Relaxed structures: SnTe2

In SnTe2, one Te atom in 16 (site 1 of 2) was replaced by S, Sb or I. All runs used one cell of 24 atoms, in which the atoms and the lattice relaxed.

SnTe2 (P63mc), relaxed in optB88-vdW (CP2K) (doubtful: it relaxed to a cell whose proportions differ from the given one's by over 8%):
{"group": "P6_3mc", "cell": {"a": 4.339, "c": 12.321}, "sites": [["Sn", "2b", "1/3", "2/3", 0.9996], ["Te", "2a", 0, 0, 0.1487], ["Te", "2b", "1/3", "2/3", 0.3555]]}

S substituting for Te (site 1 of 2) in SnTe2 (P63mc), 1 in 16, relaxed in r2SCAN+rVV10 (our DFT code):
{"group": "P3m1", "cell": {"a": 8.227, "c": 12.833}, "sites": [["S", "1a", 0, 0, 0.8894], ["Sn", "1b", "1/3", "2/3", 0.5087], ["Sn", "1c", "2/3", "1/3", 0.9947], ["Sn", "3d", 0.1622, 0.3244, 0.9946], ["Sn", "3d", 0.3328, 0.1664, 0.4987], ["Te", "1a", 0, 0, 0.3608], ["Te", "1b", "1/3", "2/3", 0.1274], ["Te", "1c", "2/3", "1/3", 0.6352], ["Te", "3d", 0.0057, 0.5029, 0.3647], ["Te", "3d", 0.1621, 0.3242, 0.6384], ["Te", "3d", 0.3346, 0.1673, 0.1316], ["Te", "3d", 0.5, 0.0001, 0.8565]]}

S substituting for Te (site 1 of 2) in SnTe2 (P63mc), 1 in 16, relaxed in rVV10 (our DFT code) (doubtful: it relaxed to a cell whose proportions differ from the given one's by over 8%):
{"group": "P3m1", "cell": {"a": 8.576, "c": 12.208}, "sites": [["S", "1a", 0, 0, 0.8846], ["Sn", "1b", "1/3", "2/3", 0.5089], ["Sn", "1c", "2/3", "1/3", 0.9963], ["Sn", "3d", 0.1597, 0.3194, 0.997], ["Sn", "3d", 0.3326, 0.1663, 0.4981], ["Te", "1a", 0, 0, 0.3477], ["Te", "1b", "1/3", "2/3", 0.1445], ["Te", "1c", "2/3", "1/3", 0.6471], ["Te", "3d", 0.0018, 0.5009, 0.8447], ["Te", "3d", 0.0049, 0.5025, 0.3495], ["Te", "3d", 0.1624, 0.3247, 0.6474], ["Te", "3d", 0.3359, 0.168, 0.1435]]}

S substituting for Te (site 1 of 2) in SnTe2 (P63mc), 1 in 16, relaxed in optB88-vdW (CP2K) (doubtful: it relaxed to a cell whose proportions differ from the given one's by over 8%):
{"group": "P3m1", "cell": {"a": 8.597, "c": 12.334}, "sites": [["S", "1a", 0, 0, 0.8845], ["Sn", "1b", "1/3", "2/3", 0.5104], ["Sn", "1c", "2/3", "1/3", 0.9953], ["Sn", "3d", 0.1596, 0.3193, 0.9971], ["Sn", "3d", 0.333, 0.1665, 0.4977], ["Te", "1a", 0, 0, 0.3491], ["Te", "1b", "1/3", "2/3", 0.1413], ["Te", "1c", "2/3", "1/3", 0.645], ["Te", "3d", 0.0019, 0.5009, 0.8462], ["Te", "3d", 0.0056, 0.5028, 0.3522], ["Te", "3d", 0.1618, 0.3235, 0.6463], ["Te", "3d", 0.336, 0.168, 0.1418]]}

Sb substituting for Te (site 1 of 2) in SnTe2 (P63mc), 1 in 16, relaxed in r2SCAN+rVV10 (our DFT code):
{"group": "P3m1", "cell": {"a": 8.323, "c": 13.102}, "sites": [["Sb", "1a", 0, 0, 0.7617], ["Sn", "1b", "1/3", "2/3", 0.4754], ["Sn", "1c", "2/3", "1/3", 0.0026], ["Sn", "3d", 0.172, 0.3439, 0.0053], ["Sn", "3d", 0.3376, 0.1688, 0.5062], ["Te", "1a", 0, 0, 0.3772], ["Te", "1b", "1/3", "2/3", 0.1356], ["Te", "1c", "2/3", "1/3", 0.6419], ["Te", "3d", 0.1686, 0.3373, 0.6478], ["Te", "3d", 0.3299, 0.1649, 0.1345], ["Te", "3d", 0.5023, 0.0045, 0.8649], ["Te", "3d", 0.5056, 0.0113, 0.3664]]}

Sb substituting for Te (site 1 of 2) in SnTe2 (P63mc), 1 in 16, relaxed in rVV10 (our DFT code):
{"group": "P3m1", "cell": {"a": 8.625, "c": 12.604}, "sites": [["Sb", "1a", 0, 0, 0.7763], ["Sn", "1b", "1/3", "2/3", 0.4753], ["Sn", "1c", "2/3", "1/3", 0.0052], ["Sn", "3d", 0.1703, 0.3405, 0.0059], ["Sn", "3d", 0.3366, 0.1683, 0.5037], ["Te", "1a", 0, 0, 0.3606], ["Te", "1b", "1/3", "2/3", 0.1392], ["Te", "1c", "2/3", "1/3", 0.6482], ["Te", "3d", 0.1665, 0.333, 0.656], ["Te", "3d", 0.3287, 0.1643, 0.1455], ["Te", "3d", 0.5036, 0.0071, 0.3562], ["Te", "3d", 0.5038, 0.0076, 0.8542]]}

Sb substituting for Te (site 1 of 2) in SnTe2 (P63mc), 1 in 16, relaxed in optB88-vdW (CP2K):
{"group": "P3m1", "cell": {"a": 8.648, "c": 12.821}, "sites": [["Sb", "1a", 0, 0, 0.7717], ["Sn", "1b", "1/3", "2/3", 0.4716], ["Sn", "1c", "2/3", "1/3", 0.0046], ["Sn", "3d", 0.1713, 0.3426, 0.0066], ["Sn", "3d", 0.3366, 0.1683, 0.5045], ["Te", "1a", 0, 0, 0.3646], ["Te", "1b", "1/3", "2/3", 0.1385], ["Te", "1c", "2/3", "1/3", 0.6476], ["Te", "3d", 0.1669, 0.3338, 0.6553], ["Te", "3d", 0.3288, 0.1644, 0.1432], ["Te", "3d", 0.5045, 0.009, 0.8558], ["Te", "3d", 0.5045, 0.0091, 0.3583]]}

I substituting for Te (site 1 of 2) in SnTe2 (P63mc), 1 in 16, relaxed in r2SCAN+rVV10 (our DFT code):
{"group": "P3m1", "cell": {"a": 8.285, "c": 13.163}, "sites": [["I", "1a", 0, 0, 0.8592], ["Sn", "1b", "1/3", "2/3", 0.4942], ["Sn", "1c", "2/3", "1/3", 0.9976], ["Sn", "3d", 0.1742, 0.3485, 0.0057], ["Sn", "3d", 0.333, 0.1665, 0.4986], ["Te", "1a", 0, 0, 0.3661], ["Te", "1b", "1/3", "2/3", 0.1425], ["Te", "1c", "2/3", "1/3", 0.6312], ["Te", "3d", 0.0027, 0.5013, 0.8659], ["Te", "3d", 0.1687, 0.3374, 0.6287], ["Te", "3d", 0.3297, 0.1648, 0.1301], ["Te", "3d", 0.5022, 0.0044, 0.3641]]}

I substituting for Te (site 1 of 2) in SnTe2 (P63mc), 1 in 16, relaxed in rVV10 (our DFT code) (doubtful: it relaxed to a cell whose proportions differ from the given one's by over 8%):
{"group": "P3m1", "cell": {"a": 8.644, "c": 12.37}, "sites": [["I", "1a", 0, 0, 0.8499], ["Sn", "1b", "1/3", "2/3", 0.4949], ["Sn", "1c", "2/3", "1/3", 0.9969], ["Sn", "3d", 0.1734, 0.3468, 0.0076], ["Sn", "3d", 0.3328, 0.1664, 0.501], ["Te", "1a", 0, 0, 0.3524], ["Te", "1b", "1/3", "2/3", 0.1531], ["Te", "1c", "2/3", "1/3", 0.6468], ["Te", "3d", 0.0016, 0.5008, 0.8498], ["Te", "3d", 0.1706, 0.3411, 0.6401], ["Te", "3d", 0.3326, 0.1663, 0.1428], ["Te", "3d", 0.5035, 0.007, 0.3505]]}

I substituting for Te (site 1 of 2) in SnTe2 (P63mc), 1 in 16, relaxed in optB88-vdW (CP2K) (doubtful: it relaxed to a cell whose proportions differ from the given one's by over 8%):
{"group": "P3m1", "cell": {"a": 8.667, "c": 12.519}, "sites": [["I", "1a", 0, 0, 0.85], ["Sn", "1b", "1/3", "2/3", 0.4941], ["Sn", "1c", "2/3", "1/3", 0.9973], ["Sn", "3d", 0.1735, 0.347, 0.0077], ["Sn", "3d", 0.333, 0.1665, 0.5006], ["Te", "1a", 0, 0, 0.3546], ["Te", "1b", "1/3", "2/3", 0.1512], ["Te", "1c", "2/3", "1/3", 0.6443], ["Te", "3d", 0.0019, 0.501, 0.8529], ["Te", "3d", 0.1707, 0.3415, 0.638], ["Te", "3d", 0.3323, 0.1662, 0.1417], ["Te", "3d", 0.5036, 0.0071, 0.3518]]}
